Relaxed structures: LiAg2Ge

In LiAg2Ge, every Li atom was replaced by Zn or Cd. Each began in the structure of LiAg2Ge, and the atoms and the lattice relaxed within its symmetry.

LiAg2Ge (Fm-3m), relaxed in PW91 (Quantum ESPRESSO):
{"group": "Fm-3m", "cell": {"a": 6.436}, "sites": [["Ag", "8c", 0.25, 0.25, 0.25], ["Ge", "4a", 0, 0, 0], ["Li", "4b", 0, 0, 0.5]]}

LiAg2Ge (Fm-3m), relaxed in SCAN (GPAW):
{"group": "Fm-3m", "cell": {"a": 6.324}, "sites": [["Ag", "8c", 0.25, 0.25, 0.25], ["Ge", "4a", 0, 0, 0], ["Li", "4b", 0, 0, 0.5]]}

ZnAg2Ge (Fm-3m), unstable to distortion according to a learned potential, relaxed in PW91 (Quantum ESPRESSO):
{"group": "Fm-3m", "cell": {"a": 6.552}, "sites": [["Ag", "8c", 0.25, 0.25, 0.25], ["Ge", "4a", 0, 0, 0], ["Zn", "4b", 0, 0, 0.5]]}

ZnAg2Ge (Fm-3m), unstable to distortion according to a learned potential, relaxed in SCAN (GPAW):
{"group": "Fm-3m", "cell": {"a": 6.442}, "sites": [["Ag", "8c", 0.25, 0.25, 0.25], ["Ge", "4a", 0, 0, 0], ["Zn", "4b", 0, 0, 0.5]]}

CdAg2Ge (Fm-3m), unstable to distortion according to a learned potential, relaxed in PW91 (Quantum ESPRESSO):
{"group": "Fm-3m", "cell": {"a": 6.746}, "sites": [["Ag", "8c", 0.25, 0.25, 0.25], ["Cd", "4b", 0, 0, 0.5], ["Ge", "4a", 0, 0, 0]]}

CdAg2Ge (Fm-3m), unstable to distortion according to a learned potential, relaxed in SCAN (GPAW):
{"group": "Fm-3m", "cell": {"a": 6.644}, "sites": [["Ag", "8c", 0.25, 0.25, 0.25], ["Cd", "4b", 0, 0, 0.5], ["Ge", "4a", 0, 0, 0]]}

ZnAg2Ge (Fm-3m), held on the lattice of LiAg2Ge, relaxed in PBE (VASP):
{"group": "Fm-3m", "cell": {"a": 6.435}, "sites": [["Ag", "8c", 0.25, 0.25, 0.25], ["Ge", "4a", 0, 0, 0], ["Zn", "4b", 0, 0, 0.5]]}

ZnAg2Ge (Fm-3m), held on the lattice of LiAg2Ge, relaxed in PW91 (Quantum ESPRESSO):
{"group": "Fm-3m", "cell": {"a": 6.436}, "sites": [["Ag", "8c", 0.25, 0.25, 0.25], ["Ge", "4a", 0, 0, 0], ["Zn", "4b", 0, 0, 0.5]]}

ZnAg2Ge (Fm-3m), held on the lattice of LiAg2Ge, relaxed in SCAN (GPAW):
{"group": "Fm-3m", "cell": {"a": 6.325}, "sites": [["Ag", "8c", 0.25, 0.25, 0.25], ["Ge", "4a", 0, 0, 0], ["Zn", "4b", 0, 0, 0.5]]}
